Tetragonal PbLaBiO4 from first principles

This crystal was derived from BaLaScO4 (I4mm; itself made from SrLaAlO4 by substitution) by replacing Ba by Pb, then replacing Sc by Bi.

We optimised the atoms and lattice with plane-wave PBEsol in VASP, keeping the symmetry. For comparison we relaxed it with the machine-learned potential MACE-MPA-0.

Computing times, on virtual CPUs of a shared server
Method | k-points | One run
PBEsol (VASP) | 7×7×7 | 2.7 min on 1 CPU
revTPSS (VASP) | 7×7×7 | 7.3 min on 1 CPU
MACE-MPA-0 | n/a | under 1 s on 1 CPU
One run is the wall time to compute the 7-atom cell from scratch, at fixed geometry with those k-points, plus any analysis of its bands, orbitals and charges, which differs between methods.

The cell's proportions changed by 31% as it relaxed. A machine-learned potential finds that this structure, once disturbed, distorts and gains at least 48 meV per atom. Spin-orbit coupling is left out of the properties listed below, though the crystal holds Bi and Pb.

The crystal is tetragonal (I4mm). Its primitive cell in extended XYZ format, in Å:
7
Lattice="0 2.6453 -2.6453 0 2.6453 2.6453 8.3381 0 -2.6453" pbc="T T T"
O 3.015 2.645 -2.645
O 4.826 2.645 0
O 0.78 3.968 -1.323
O 0.78 1.323 -1.323
Bi 8.033 2.645 0
Pb 5.158 2.645 -2.645
La 2.422 2.645 0

Bi has 4 O at 2.16 Å; Pb has 5 O at 2.14 to 2.67 Å.

At 0 K, MACE-MPA-0 finds it unstable, with imaginary vibration at the zone centre (down to 148i cm⁻¹).

Band gap (eV): PBEsol gives 1.80
Formation energy (eV/atom): PBEsol gives −1.990, MACE-MPA-0 gives −2.058
Volume per atom (Å³): PBEsol gives 16.67, MACE-MPA-0 gives 17.78
Harmonic-mean electron mass (m_e): PBEsol gives 0.311
Harmonic-mean hole mass (m_e): PBEsol gives 1.15

In PBEsol the gap is indirect; the valence edge is mainly O p.